Relaxed structures from a DFT study of interstitial Ru in La2O3 (P-3m1)

They can include metastable forms and reference structures, such as a clean host or a free molecule. Learned potentials proposed many of the starting structures, and made any amorphous part.

A periodic cell (La48O72Ru, charge +1, atomic moments summing to 1 μB), relaxed in r2SCAN:
121
Lattice="-11.8058 -6.8161 0 0 -13.6322 0 -7.8705 0 12.2532" pbc="T T T"
O -9.839 -17.092 0.035
O -7.858 -13.606 0.002
O -3.946 -13.618 0.021
O -9.812 -10.216 0.047
O -5.927 -10.19 0.037
O -1.946 -10.239 0.017
O -11.791 -13.653 0.054
O -11.793 -6.823 0.059
La -9.968 -8.032 1.414
La -5.825 -7.931 1.353
La -7.825 -4.49 1.353
La -11.744 -18.222 1.535
La -9.832 -14.766 1.516
La -5.92 -14.738 1.513
La -11.805 -11.402 1.514
La -3.924 -11.35 1.517
La -7.862 -11.281 1.534
La -1.942 -7.976 1.515
La -3.91 -4.524 1.502
La -1.996 -1.129 1.517
O -5.855 -5.647 2.089
O -11.789 -15.942 2.174
O -7.87 -15.937 2.183
O -9.799 -12.496 2.168
O -5.917 -12.467 2.173
O -1.956 -12.478 2.17
O -11.863 -9.13 2.176
O -3.957 -9.064 2.183
O -7.896 -8.86 2.222
O -9.658 -5.825 2.226
O -1.96 -5.703 2.17
O -3.956 -2.246 2.171
Ru -7.871 -6.817 3.064
O -11.785 -18.203 3.945
O -7.872 -11.33 3.945
O -6.084 -7.811 3.902
O -7.846 -4.775 3.906
O -13.787 -14.79 3.959
O -9.825 -14.8 3.955
O -5.943 -14.772 3.96
O -11.786 -11.389 3.957
O -3.953 -11.325 3.954
O -9.888 -7.989 4.039
O -13.783 -7.933 3.959
O -3.879 -4.506 3.951
La -13.8 -19.291 4.614
La -7.881 -15.986 4.594
La -11.817 -15.917 4.612
La -13.745 -12.506 4.611
La -9.822 -12.529 4.615
La -5.91 -12.501 4.612
La -11.832 -9.111 4.625
La -3.998 -9.046 4.593
La -3.937 -2.234 4.614
La -5.774 -5.604 4.714
La -7.918 -9.145 4.775
La -9.917 -5.704 4.774
O -13.796 -17.028 6.111
O -7.884 -13.661 6.126
O -11.797 -13.65 6.108
O -3.951 -13.615 6.074
O -13.751 -10.213 6.133
O -5.904 -10.175 6.093
O -11.836 -6.797 6.149
O -3.949 -6.813 6.069
O -9.815 -3.445 6.092
O -5.93 -3.419 6.081
O -9.819 -10.278 6.152
O -7.901 -6.846 6.373
La -15.75 -18.147 7.606
La -13.773 -14.765 7.615
La -9.839 -14.78 7.632
La -11.79 -11.366 7.636
La -13.753 -7.951 7.616
La -5.935 -1.144 7.614
La -7.889 -11.396 7.674
La -15.704 -11.335 7.661
La -9.81 -7.953 7.681
La -5.939 -7.933 7.668
La -7.874 -4.594 7.67
La -11.832 -4.538 7.661
O -15.743 -15.875 8.281
O -11.811 -15.903 8.285
O -13.768 -12.493 8.283
O -9.844 -12.521 8.317
O -5.893 -12.506 8.27
O -15.749 -9.061 8.268
O -11.791 -9.099 8.295
O -7.864 -9.139 8.332
O -13.8 -5.675 8.28
O -9.876 -5.672 8.326
O -5.859 -5.658 8.314
O -7.891 -2.3 8.296
O -15.749 -18.128 10.05
O -17.72 -14.76 10.111
O -9.845 -14.774 10.099
O -13.769 -14.747 10.065
O -11.802 -11.365 10.097
O -7.87 -11.392 10.101
O -15.721 -11.335 10.086
O -17.754 -7.976 10.067
O -13.737 -7.963 10.056
O -9.813 -7.961 10.102
O -7.864 -4.574 10.113
O -11.822 -4.536 10.087
La -17.674 -19.334 10.714
La -15.725 -15.87 10.708
La -11.823 -15.902 10.746
La -13.773 -12.488 10.749
La -11.781 -9.098 10.72
La -15.739 -9.04 10.71
La -13.803 -5.683 10.702
La -7.909 -2.301 10.72
La -17.678 -12.49 10.767
La -9.84 -12.503 10.767
La -7.862 -9.12 10.775
La -9.86 -5.685 10.766
O -15.713 -6.79 12.008
O -13.795 -16.99 12.229
O -11.776 -6.838 12.234
O -9.862 -3.423 12.248

A periodic cell (La48O72Ru, charge +3, atomic moments summing to 1 μB), relaxed in r2SCAN:
121
Lattice="-11.8058 -6.8161 0 0 -13.6322 0 -7.8705 0 12.2532" pbc="T T T"
O -9.851 -17.084 0.036
O -7.865 -13.582 0.01
O -3.934 -13.632 0.018
O -1.928 -10.252 0.011
O -9.792 -10.212 0.035
O -3.965 -6.782 0.035
O -2.013 -3.428 0.01
O -11.804 -13.631 0.063
O -5.927 -10.206 0.052
O -11.778 -6.803 0.052
O -5.904 -3.438 0.052
La -9.957 -8.025 1.286
La -5.777 -8.017 1.286
La -7.874 -4.404 1.286
La -11.772 -18.206 1.517
La -9.851 -14.74 1.51
La -5.902 -14.745 1.513
La -11.822 -11.385 1.51
La -3.915 -11.371 1.512
La -7.86 -11.316 1.517
La -1.936 -7.955 1.508
La -3.976 -4.556 1.517
La -1.987 -1.146 1.513
O -11.799 -15.929 2.165
O -7.878 -15.918 2.192
O -9.818 -12.477 2.166
O -5.908 -12.483 2.166
O -1.953 -12.497 2.167
O -11.79 -9.087 2.192
O -3.942 -9.074 2.191
O -7.865 -8.772 2.188
O -9.568 -5.84 2.189
O -6.176 -5.833 2.19
O -1.992 -5.672 2.165
O -3.943 -2.282 2.168
Ru -7.87 -6.815 3.06
O -11.798 -18.189 3.919
O -13.789 -14.765 3.946
O -9.831 -14.782 3.948
O -5.923 -14.786 3.948
O -11.796 -11.347 3.947
O -7.862 -11.345 3.92
O -3.941 -11.333 3.947
O -13.747 -7.959 3.948
O -9.566 -7.8 3.927
O -6.17 -7.792 3.928
O -7.875 -4.856 3.928
O -3.951 -4.543 3.92
La -13.803 -19.309 4.604
La -11.827 -15.892 4.6
La -7.88 -15.947 4.595
La -13.754 -12.483 4.6
La -9.837 -12.518 4.601
La -5.889 -12.522 4.604
La -11.763 -9.074 4.595
La -3.969 -9.057 4.594
La -3.918 -2.246 4.604
La -7.865 -9.227 4.828
La -9.963 -5.614 4.826
La -5.783 -5.604 4.827
O -3.936 -13.631 6.049
O -13.81 -17.012 6.1
O -7.875 -13.678 6.102
O -11.805 -13.632 6.092
O -13.731 -10.204 6.101
O -9.834 -10.195 6.062
O -5.89 -10.182 6.076
O -11.776 -6.846 6.077
O -3.961 -6.825 6.061
O -9.818 -3.426 6.062
O -5.944 -3.418 6.076
O -7.87 -6.816 6.32
La -15.74 -18.148 7.598
La -13.766 -14.765 7.611
La -9.845 -14.763 7.613
La -11.806 -11.368 7.612
La -13.749 -7.966 7.598
La -5.929 -1.149 7.598
La -7.875 -11.407 7.678
La -15.698 -11.339 7.677
La -9.807 -7.935 7.68
La -5.93 -7.935 7.679
La -7.871 -4.578 7.68
La -11.844 -4.516 7.677
O -15.742 -15.875 8.281
O -11.806 -15.896 8.281
O -13.767 -12.499 8.281
O -9.844 -12.499 8.282
O -5.885 -12.507 8.253
O -15.74 -9.066 8.252
O -11.779 -9.1 8.281
O -7.869 -9.136 8.302
O -13.792 -5.689 8.252
O -9.879 -5.655 8.302
O -5.86 -5.656 8.301
O -7.895 -2.289 8.282
O -15.742 -18.127 10.061
O -17.725 -14.757 10.111
O -13.768 -14.763 10.082
O -9.844 -14.765 10.083
O -11.804 -11.366 10.083
O -7.868 -11.388 10.081
O -15.717 -11.343 10.08
O -17.751 -7.977 10.062
O -13.73 -7.974 10.062
O -9.819 -7.941 10.112
O -7.87 -4.565 10.112
O -11.831 -4.531 10.08
La -17.681 -19.33 10.684
La -15.736 -15.856 10.685
La -13.767 -12.499 10.75
La -15.738 -9.054 10.684
La -11.766 -9.114 10.686
La -13.802 -5.694 10.684
La -7.913 -2.292 10.687
La -11.805 -15.896 10.75
La -17.682 -12.482 10.765
La -9.845 -12.499 10.751
La -7.87 -9.116 10.765
La -9.862 -5.663 10.765
O -15.741 -6.815 12.047

A periodic cell (La48O72Ru, charge +6, atomic moments summing to 1.8 μB), relaxed in r2SCAN:
121
Lattice="-11.8058 -6.8161 0 0 -13.6322 0 -7.8705 0 12.2532" pbc="T T T"
O -5.883 -16.914 0
O -11.805 -13.632 0.043
O -7.854 -13.622 0.004
O -3.933 -13.629 0.041
O -1.97 -10.241 0.005
O -1.984 -3.396 0.004
O -7.854 -6.81 0.493
La -10.161 -8.132 1.107
La -5.581 -8.14 1.113
La -7.862 -4.169 1.111
La -11.785 -18.193 1.507
La -9.848 -14.701 1.524
La -5.882 -14.701 1.526
La -11.856 -11.399 1.523
La -3.886 -11.407 1.527
La -7.864 -11.335 1.507
La -1.904 -7.976 1.525
La -3.958 -4.547 1.506
La -2.031 -1.149 1.525
O -7.873 -8.865 1.806
O -9.643 -5.792 1.794
O -6.088 -5.785 1.831
O -11.766 -15.936 2.179
O -1.916 -12.503 2.187
O -9.83 -12.445 2.179
O -5.918 -12.446 2.186
O -2.014 -5.698 2.177
O -3.967 -2.306 2.186
O -7.867 -15.88 2.275
O -11.823 -9.095 2.272
O -3.916 -9.098 2.277
Ru -7.87 -6.814 2.422
O -9.264 -7.615 3.528
O -6.48 -7.625 3.531
O -7.88 -5.205 3.53
O -11.731 -18.212 3.908
O -7.875 -11.28 3.908
O -3.996 -4.582 3.909
O -13.727 -14.792 3.985
O -9.84 -14.714 3.985
O -5.882 -14.717 3.975
O -11.852 -11.385 3.982
O -3.901 -11.4 3.976
O -13.825 -7.956 3.974
La -13.744 -19.327 4.604
La -11.763 -15.912 4.597
La -13.8 -12.527 4.596
La -9.853 -12.455 4.596
La -5.9 -12.462 4.604
La -3.962 -2.283 4.604
La -7.854 -15.78 4.669
La -3.839 -9.161 4.67
La -11.919 -9.133 4.668
La -7.872 -9.164 4.793
La -9.904 -5.641 4.801
La -5.835 -5.638 4.78
O -5.914 -10.073 5.975
O -9.834 -10.039 5.961
O -11.674 -6.881 5.977
O -4.101 -6.896 5.958
O -9.686 -3.502 5.964
O -6.028 -3.493 5.973
O -13.815 -17.068 6.083
O -7.821 -13.654 6.083
O -13.774 -10.167 6.082
O -11.805 -13.63 6.162
O -15.741 -6.813 6.245
O -7.871 -6.815 6.189
La -13.719 -14.785 7.597
La -9.847 -14.711 7.595
La -11.847 -11.394 7.594
La -15.687 -18.212 7.661
La -15.737 -11.36 7.663
La -7.872 -11.363 7.667
La -13.832 -7.976 7.662
La -9.829 -7.948 7.658
La -5.911 -7.942 7.654
La -7.87 -4.552 7.656
La -11.808 -4.535 7.666
La -5.894 -1.067 7.663
O -11.774 -15.933 8.224
O -13.816 -12.504 8.221
O -9.824 -12.452 8.222
O -15.721 -15.932 8.264
O -5.895 -12.449 8.328
O -15.783 -9.104 8.324
O -11.842 -9.087 8.266
O -7.864 -9.124 8.268
O -13.738 -5.704 8.326
O -9.873 -5.665 8.265
O -5.874 -5.655 8.271
O -7.85 -2.238 8.264
O -13.732 -14.748 10.009
O -9.873 -14.74 10.007
O -11.81 -11.403 10.006
O -17.717 -14.742 10.059
O -15.732 -11.369 10.091
O -7.882 -11.361 10.093
O -9.813 -7.955 10.062
O -7.889 -4.561 10.061
O -11.8 -4.529 10.091
O -15.715 -18.208 10.261
O -13.818 -7.953 10.256
O -17.689 -7.91 10.265
La -15.721 -15.796 10.639
La -11.727 -9.158 10.639
La -7.971 -2.304 10.639
La -17.779 -19.241 10.736
La -11.802 -15.88 10.74
La -13.755 -12.506 10.738
La -9.857 -12.503 10.739
La -15.761 -9.183 10.733
La -13.678 -5.65 10.731
La -9.831 -5.698 10.749
La -17.73 -12.492 10.751
La -7.857 -9.069 10.75
O -17.71 -16.926 12.238
O -17.801 -10.283 12.237
O -13.666 -10.297 12.25
O -11.714 -6.864 12.236
O -7.992 -13.682 12.251

A periodic cell (La48O72Ru, charge +5, atomic moments summing to 2.7 μB), relaxed in r2SCAN:
121
Lattice="-11.8058 -6.8161 0 0 -13.6322 0 -7.8705 0 12.2532" pbc="T T T"
O -3.933 -13.632 0.028
O -7.871 -13.547 0.047
O -1.893 -10.265 0.047
O -2.038 -3.452 0.047
O -9.893 -17.092 0.054
O -11.805 -13.632 0.121
O -9.765 -10.247 0.052
O -5.909 -10.22 0.057
O -11.799 -6.808 0.058
O -3.952 -6.744 0.052
O -5.898 -3.417 0.058
La -10.011 -8.07 1.113
La -5.714 -8.043 1.12
La -7.884 -4.335 1.115
La -11.811 -18.189 1.509
La -9.866 -14.738 1.52
La -5.9 -14.747 1.524
La -11.816 -11.4 1.52
La -7.852 -11.362 1.506
La -3.915 -11.373 1.524
La -1.925 -7.942 1.521
La -3.94 -4.532 1.508
La -1.986 -1.145 1.526
O -7.86 -8.545 2.083
O -9.373 -5.962 2.08
O -6.378 -5.94 2.086
O -7.884 -15.97 2.206
O -11.807 -15.936 2.187
O -9.807 -12.482 2.186
O -5.901 -12.488 2.178
O -1.958 -12.5 2.18
O -11.74 -9.068 2.206
O -3.982 -9.042 2.208
O -1.992 -5.662 2.187
O -3.941 -2.277 2.179
Ru -7.872 -6.816 3.063
O -11.755 -18.222 3.92
O -13.78 -14.763 3.947
O -9.835 -14.776 3.945
O -5.93 -14.783 3.939
O -11.797 -11.353 3.946
O -7.854 -11.296 3.918
O -3.932 -11.329 3.938
O -13.747 -7.97 3.939
O -3.997 -4.564 3.918
O -9.363 -7.69 4.044
O -6.367 -7.672 4.04
O -7.884 -5.088 4.044
La -13.812 -19.321 4.606
La -11.822 -15.891 4.601
La -7.884 -15.904 4.618
La -13.751 -12.485 4.602
La -9.839 -12.517 4.599
La -5.872 -12.526 4.604
La -11.797 -9.099 4.617
La -3.926 -9.076 4.619
La -3.922 -2.233 4.604
La -7.854 -9.298 5.008
La -10.026 -5.587 5.013
La -5.729 -5.563 5.006
O -3.936 -13.632 6.004
O -13.847 -16.998 6.078
O -9.829 -17.04 6.068
O -7.867 -13.717 6.078
O -11.803 -13.632 6.095
O -13.7 -10.18 6.079
O -9.84 -10.214 6.068
O -5.846 -10.173 6.072
O -11.788 -6.89 6.074
O -3.943 -6.822 6.069
O -5.975 -3.389 6.074
O -7.866 -6.817 6.525
La -15.752 -18.126 7.602
La -9.866 -14.777 7.609
La -13.766 -14.739 7.61
La -11.782 -11.379 7.609
La -13.723 -7.969 7.599
La -5.939 -1.171 7.6
La -7.879 -11.456 7.724
La -15.652 -11.323 7.723
La -9.786 -7.933 7.719
La -5.942 -7.918 7.718
La -7.876 -4.597 7.719
La -11.882 -4.487 7.724
O -15.736 -15.855 8.29
O -11.831 -15.888 8.292
O -13.745 -12.482 8.291
O -9.837 -12.526 8.291
O -5.872 -12.529 8.254
O -7.858 -9.186 8.295
O -11.762 -9.116 8.289
O -15.728 -9.048 8.251
O -13.815 -5.689 8.251
O -9.926 -5.638 8.292
O -5.821 -5.622 8.298
O -7.914 -2.293 8.289
O -15.751 -18.078 10.086
O -9.866 -14.782 10.088
O -17.736 -14.736 10.127
O -13.772 -14.738 10.088
O -11.778 -11.376 10.088
O -7.872 -11.409 10.09
O -15.695 -11.339 10.091
O -17.788 -8.009 10.087
O -13.683 -7.994 10.081
O -9.795 -7.943 10.126
O -7.883 -4.584 10.126
O -11.845 -4.518 10.089
La -17.666 -19.346 10.661
La -15.73 -15.808 10.656
La -11.728 -9.144 10.657
La -15.731 -9.036 10.659
La -13.823 -5.701 10.659
La -7.958 -2.309 10.655
La -11.829 -15.887 10.77
La -17.67 -12.461 10.78
La -13.743 -12.486 10.768
La -9.842 -12.525 10.769
La -7.858 -9.138 10.779
La -9.885 -5.665 10.778
O -15.737 -6.817 11.855

A periodic cell (La24O36Ru), relaxed in r2SCAN:
61
Lattice="7.8705 0 -6.1266 -3.9353 6.8161 -6.1266 3.9353 6.8161 6.1266" pbc="T T T"
O 4.018 9.07 -8.423
O 1.935 5.717 -8.27
O 5.863 5.589 -8.004
La 2.032 7.989 -7.653
La 5.877 7.939 -7.618
La 3.773 4.496 -7.519
O 1.921 3.533 -6.225
O 0.22 6.956 -6.179
Ru -1.983 6.813 -6.115
O 7.854 6.864 -6.109
O 3.878 6.976 -6.133
O 5.812 10.175 -6.108
O 7.625 13.51 -6.076
O 5.955 3.274 -6.027
La 7.879 2.171 -4.706
La 4.101 2.327 -4.733
La 5.954 5.683 -4.664
La -0.018 9.065 -4.658
La 1.968 5.763 -4.605
La 7.808 8.974 -4.577
La 3.907 9.132 -4.564
La 5.833 12.471 -4.595
La -2.051 5.211 -4.234
O 7.907 4.51 -4.068
O 3.95 4.628 -4.083
O -1.943 7.703 -4.098
O 5.936 1.104 -3.968
O 0.119 4.487 -3.905
O 5.843 7.935 -3.902
O 1.934 8.026 -3.912
O 7.661 11.184 -3.799
O 3.85 11.39 -3.822
O 4.149 2.462 -2.332
O -0.094 2.333 -2.221
O 9.865 5.62 -2.219
O 1.976 5.742 -2.172
O 5.963 5.706 -2.23
O -0.081 9.099 -2.196
O 7.856 9.017 -2.055
O 3.9 9.126 -2.064
O 1.933 12.743 -2.007
La 2.071 1.595 -1.876
La 7.895 4.517 -1.562
La 4.001 4.664 -1.555
La 9.848 7.888 -1.517
La 1.908 8.006 -1.499
La 5.859 7.959 -1.464
La 0.007 11.396 -1.464
La 0.064 4.568 -1.417
La 3.919 11.464 -1.422
O 2.066 3.553 -0.129
O 5.994 3.479 -0.008
O 7.933 6.673 0.002
O 3.957 6.773 -0.01
O 1.887 10.093 0.119
La 3.881 9.061 1.424
La 2.026 5.643 1.505
La 5.93 5.695 1.491
O 5.953 8.045 1.89
O 4.014 4.543 2.198
O 1.962 7.904 2.173

A periodic cell (La24O36Ru, charge +6, atomic moments summing to 1.9 μB), relaxed in r2SCAN:
61
Lattice="7.8705 0 -6.1266 -3.9353 6.8161 -6.1266 3.9353 6.8161 6.1266" pbc="T T T"
O 5.841 5.636 -8.254
O 3.745 8.977 -8.317
O 1.38 5.958 -8.191
La 3.773 4.668 -7.782
La 5.85 7.945 -7.61
La 2.064 7.995 -7.1
O 3.878 6.703 -6.178
O 5.945 3.332 -6.099
O 7.848 6.808 -6.13
O 1.894 10.17 -6.136
O 5.732 10.156 -6.105
O -0.026 6.807 -5.703
La 3.923 2.44 -5.178
La 5.975 12.348 -5.163
La 5.859 5.668 -4.666
La 7.862 9.072 -4.653
La 7.62 2.185 -4.482
La -1.971 5.632 -4.478
La 1.911 5.676 -4.483
La -0.042 9.07 -4.457
La 3.954 9.246 -4.476
O 5.324 0.794 -4.1
O -0.032 4.384 -3.951
O 3.901 4.383 -3.997
O 7.845 4.471 -4.039
O 5.849 7.949 -4.003
O -2.124 7.986 -4.008
O 2.027 7.99 -3.957
O 7.697 11.416 -3.957
O 3.865 11.865 -4.037
O 0.139 2.149 -2.15
O 5.77 5.574 -2.159
O 9.926 5.586 -2.205
O 3.913 9.18 -2.167
O 3.888 1.709 -2.099
O 1.969 5.631 -2.129
O -0.045 9.114 -2.113
O 7.84 9.19 -2.134
O 2.459 12.814 -2.039
La 3.848 4.296 -1.685
La 7.876 4.527 -1.688
La 5.888 7.893 -1.657
La 9.803 7.916 -1.654
La 0.179 11.411 -1.666
La -0.038 4.493 -1.474
La 1.945 7.909 -1.465
La 3.887 11.131 -1.014
La 1.827 1.222 -0.898
O 7.86 6.737 -0.452
O 2.061 3.442 -0.043
O 11.746 6.772 -0.023
O 5.852 10.2 0.005
O 1.861 10.294 -0.048
O 3.93 6.911 0.054
La 5.743 5.566 0.904
La 1.97 5.638 1.456
La 4.07 8.904 1.666
O 6.42 7.615 1.998
O 1.976 7.958 2.123
O 4.085 4.611 2.162
Ru 7.816 6.796 3.051

A periodic cell (La48O72Ru, charge +6, atomic moments summing to 1.9 μB), relaxed in r2SCAN:
121
Lattice="-11.8058 -6.8161 0 0 -13.6322 0 -7.8705 0 12.2532" pbc="T T T"
O -11.833 -20.386 0.045
O -9.902 -17.084 0.046
O -11.802 -13.627 0.028
O -9.779 -10.257 0.04
O -3.939 -6.728 0.044
O -5.819 -3.447 0.039
O -1.984 -3.409 0.04
O -7.858 -13.623 0.052
O -5.942 -10.269 0.054
O -1.962 -10.236 0.058
O -7.874 -6.819 0.096
La -6.06 -14.912 1.076
La -3.937 -11.106 1.132
La -1.797 -1.246 1.097
La -11.808 -18.164 1.498
La -9.844 -14.773 1.523
La -11.781 -11.368 1.526
La -7.871 -11.375 1.503
La -9.812 -7.949 1.518
La -5.937 -7.918 1.515
La -1.948 -7.924 1.519
La -7.887 -4.58 1.519
La -3.924 -4.569 1.49
O -5.395 -12.807 2.011
O -2.476 -12.78 2.051
O -3.931 -1.754 2.125
O -11.8 -15.911 2.17
O -7.786 -15.879 2.202
O -9.82 -12.493 2.177
O -7.878 -9.123 2.174
O -3.944 -9.123 2.206
O -11.874 -9.037 2.216
O -9.867 -5.666 2.178
O -5.888 -5.667 2.18
O -1.956 -5.668 2.172
Ru -3.947 -13.624 3.054
O -11.885 -18.198 3.908
O -13.788 -14.779 3.932
O -9.809 -14.783 3.936
O -7.79 -11.413 3.912
O -11.794 -11.328 3.944
O -9.85 -7.951 3.945
O -5.908 -7.958 3.936
O -7.873 -4.534 3.947
O -3.923 -4.509 3.901
O -3.962 -11.876 3.995
O -5.406 -14.463 4.068
O -14.284 -7.636 4.074
La -11.789 -15.868 4.595
La -7.867 -15.912 4.613
La -13.737 -12.528 4.597
La -9.859 -12.499 4.6
La -11.792 -9.076 4.621
La -7.886 -9.076 4.59
La -3.947 -9.065 4.619
La -9.83 -5.672 4.592
La -5.917 -5.706 4.595
La -13.616 -19.172 5.018
La -3.926 -2.516 4.958
La -6.075 -12.382 5.061
O -11.805 -13.628 6.022
O -13.859 -17.007 6.072
O -9.777 -16.998 6.07
O -7.857 -13.702 6.069
O -13.739 -10.175 6.059
O -9.896 -10.187 6.074
O -5.883 -10.198 6.074
O -3.928 -6.903 6.071
O -11.825 -6.821 6.062
O -7.865 -6.82 6.09
O -5.897 -3.384 6.053
O -15.741 -6.763 6.494
La -13.806 -14.794 7.6
La -9.795 -14.778 7.593
La -11.812 -11.324 7.6
La -5.932 -7.953 7.609
La -9.828 -7.929 7.607
La -7.851 -4.565 7.6
La -15.741 -18.198 7.731
La -15.745 -11.445 7.717
La -7.952 -11.301 7.726
La -13.805 -7.921 7.704
La -11.716 -4.514 7.707
La -5.863 -1.125 7.709
O -11.797 -15.871 8.241
O -15.781 -15.912 8.295
O -13.743 -12.523 8.262
O -9.878 -12.502 8.259
O -5.984 -12.452 8.267
O -15.731 -9.169 8.283
O -11.804 -9.051 8.277
O -7.893 -9.071 8.295
O -9.809 -5.672 8.28
O -5.898 -5.697 8.281
O -13.696 -5.624 8.282
O -7.831 -2.299 8.276
O -15.753 -18.209 10.123
O -17.736 -14.774 10.086
O -13.85 -14.821 10.097
O -9.755 -14.809 10.071
O -15.737 -11.397 10.089
O -11.813 -11.277 10.099
O -7.905 -11.335 10.091
O -17.671 -7.94 10.109
O -13.801 -7.923 10.11
O -9.838 -7.927 10.083
O -7.847 -4.558 10.075
O -11.76 -4.535 10.076
La -11.795 -15.879 10.636
La -11.798 -8.994 10.646
La -7.794 -2.326 10.647
La -15.833 -15.933 10.658
La -13.742 -12.524 10.664
La -9.872 -12.515 10.661
La -17.75 -19.302 10.769
La -17.714 -12.515 10.759
La -15.734 -9.124 10.772
La -7.888 -9.065 10.767
La -13.74 -5.652 10.768
La -9.804 -5.676 10.756
O -11.785 -13.695 11.871

A periodic cell (La24O36Ru, charge +6, net moment 2 μB), relaxed in HSE06:
61
Lattice="7.8705 0 -6.1266 -3.9353 6.8161 -6.1266 3.9353 6.8161 6.1266" pbc="T T T"
O 4.047 9.046 -8.28
O 1.924 5.72 -8.068
La 3.984 4.468 -7.673
La 2.077 8.009 -7.662
La 5.877 7.991 -7.343
O 5.903 3.617 -6.274
O 6.074 10.155 -6.272
O 4.142 6.687 -6.202
O 2.123 3.362 -6.127
O 7.881 6.829 -5.993
O 0.031 6.835 -5.514
La -2.267 5.534 -5.019
La 2.277 5.507 -5.004
La 0.031 9.455 -5.01
La 3.938 2.211 -4.556
La 5.853 12.561 -4.555
La 7.972 2.237 -4.511
La 5.98 5.676 -4.52
La 3.861 9.059 -4.51
La 7.839 9.057 -4.524
O -0.001 4.771 -4.305
O -1.766 7.863 -4.319
O 1.803 7.863 -4.27
O 5.968 1.191 -3.899
O 3.949 4.517 -3.852
O 7.915 4.471 -3.939
O 5.823 7.982 -3.945
O 3.952 11.317 -3.895
O 7.848 11.396 -3.865
Ru 0.009 6.832 -3.647
O -1.366 6.044 -2.582
O 1.381 6.03 -2.58
O -0.002 8.42 -2.579
O 0.009 2.398 -2.152
O 3.862 9.054 -2.151
O 5.969 5.706 -2.133
O 9.814 5.736 -2.138
O 7.864 9.053 -2.139
O 3.958 2.228 -1.924
O 2.027 12.551 -1.922
La 1.894 1.217 -1.532
La 7.901 4.548 -1.485
La 4.008 4.638 -1.539
La 5.903 7.958 -1.486
La 9.849 7.986 -1.485
La 3.941 11.277 -1.531
La -0.087 11.39 -1.545
La 0.007 4.516 -1.228
La 2.022 7.99 -1.248
O 3.782 6.735 -0.151
O 2.001 3.673 -0.077
O 1.75 10.129 -0.081
O 5.912 3.571 0.005
O 11.686 6.748 -0.002
O 7.882 6.836 0.204
La 5.991 5.728 1.572
La 1.961 5.761 1.599
La 3.943 9.202 1.615
O 2.038 8.039 2.19
O 5.858 7.996 2.229
O 3.985 4.585 2.265

A periodic cell (La24O36Ru, charge +5, net moment 3 μB), relaxed in HSE06:
61
Lattice="7.8705 0 -6.1266 -3.9353 6.8161 -6.1266 3.9353 6.8161 6.1266" pbc="T T T"
O 2.086 5.627 -8.33
O 4.068 9.01 -8.3
O 6.398 5.992 -8.198
La 4.141 4.605 -7.814
La 1.937 7.957 -7.805
La 5.775 8.053 -7.104
O 0.005 6.821 -6.612
O 5.808 3.511 -6.203
O 6.022 10.27 -6.205
O 3.919 6.83 -6.148
O 2.054 10.143 -6.096
O 7.876 6.821 -5.676
La -2.113 5.623 -5.181
La 2.092 5.591 -5.167
La 0.019 9.248 -5.178
La 3.943 2.3 -4.669
La 5.918 12.489 -4.672
La 8.03 2.122 -4.476
La 5.941 5.692 -4.488
La 3.718 9.038 -4.478
La 7.861 9.064 -4.489
O -0.018 5.133 -4.083
O -1.46 7.674 -4.088
O 1.467 7.66 -4.078
O 5.934 1.172 -4.028
O 7.872 4.412 -3.973
O 3.812 4.636 -3.985
O 5.781 8.027 -3.987
O 3.941 11.328 -4.029
O 8.009 11.435 -3.991
Ru -0.007 6.823 -3.078
O 0.008 2.432 -2.178
O 3.928 2.412 -2.194
O 3.799 9.025 -2.178
O 1.857 12.427 -2.192
O 5.873 5.666 -2.143
O 9.869 5.675 -2.143
O 1.455 5.965 -2.079
O 0.003 8.512 -2.073
O 7.863 9.132 -2.143
La 1.984 1.113 -1.679
La 3.79 4.702 -1.684
La -0.063 11.161 -1.687
La 3.958 11.394 -1.68
La 7.858 4.527 -1.501
La 5.888 7.978 -1.505
La 9.862 7.963 -1.497
La -0.021 4.394 -0.99
La 2.112 8.018 -0.998
O 3.901 6.703 -0.077
O 0.032 0.127 0.031
O 1.96 3.4 -0.018
O 7.867 6.825 -0.017
O 1.975 10.226 -0.017
O 5.782 10.201 0.03
La 5.879 5.681 1.455
La 1.944 5.714 1.635
La 3.991 9.305 1.645
O 3.925 4.396 2.137
O 5.865 7.97 2.099
O 2.084 8.028 2.158

A periodic cell (La24O36Ru, charge +4), relaxed in HSE06:
61
Lattice="7.8705 0 -6.1266 -3.9353 6.8161 -6.1266 3.9353 6.8161 6.1266" pbc="T T T"
O 3.989 9.058 -8.304
O 1.935 5.71 -8.161
La 4.012 4.522 -7.699
La 2.028 8.002 -7.69
La 5.867 7.982 -7.465
O 5.887 3.571 -6.26
O 6.041 10.168 -6.257
O 4.063 6.734 -6.189
O 7.871 6.821 -5.979
O -0.001 6.825 -5.611
La -2.179 5.581 -4.926
La 2.162 5.556 -4.926
La 0.013 9.331 -4.923
La 3.927 2.233 -4.596
La 5.955 5.675 -4.557
La 7.832 9.053 -4.559
La 5.868 12.531 -4.595
La 7.967 2.233 -4.548
La 3.845 9.035 -4.55
O -0.008 4.763 -4.133
O 1.785 7.847 -4.132
O -1.781 7.858 -4.132
O 5.945 1.178 -3.95
O 3.94 4.515 -3.899
O 7.893 4.482 -3.94
O 5.83 7.971 -3.94
O 3.945 11.313 -3.946
O 7.837 11.377 -3.899
Ru -0.001 6.822 -3.551
O -1.55 5.928 -2.457
O 1.548 5.928 -2.459
O 0 8.61 -2.457
O 0.003 2.345 -2.179
O 3.876 9.067 -2.179
O 5.921 5.686 -2.146
O 9.826 5.705 -2.145
O 7.858 9.078 -2.147
O 3.93 2.239 -2.035
O 2.003 12.522 -2.033
La 1.897 1.177 -1.561
La 3.919 4.63 -1.573
La -0.064 11.318 -1.569
La 3.941 11.292 -1.559
La 7.873 4.543 -1.498
La 5.892 7.958 -1.497
La 9.841 7.968 -1.5
La 0 4.508 -1.34
La 2.005 7.979 -1.34
O 1.981 3.573 -0.059
O 3.809 6.732 -0.132
O 1.826 10.162 -0.06
O 5.91 3.474 0.004
O 11.749 6.799 0.002
O 5.947 10.192 0.007
O 7.87 6.822 0.116
La 5.946 5.701 1.531
La 1.949 5.738 1.57
La 3.927 9.198 1.577
O 3.962 4.575 2.231
O 2.012 8.013 2.186
O 5.852 7.975 2.18
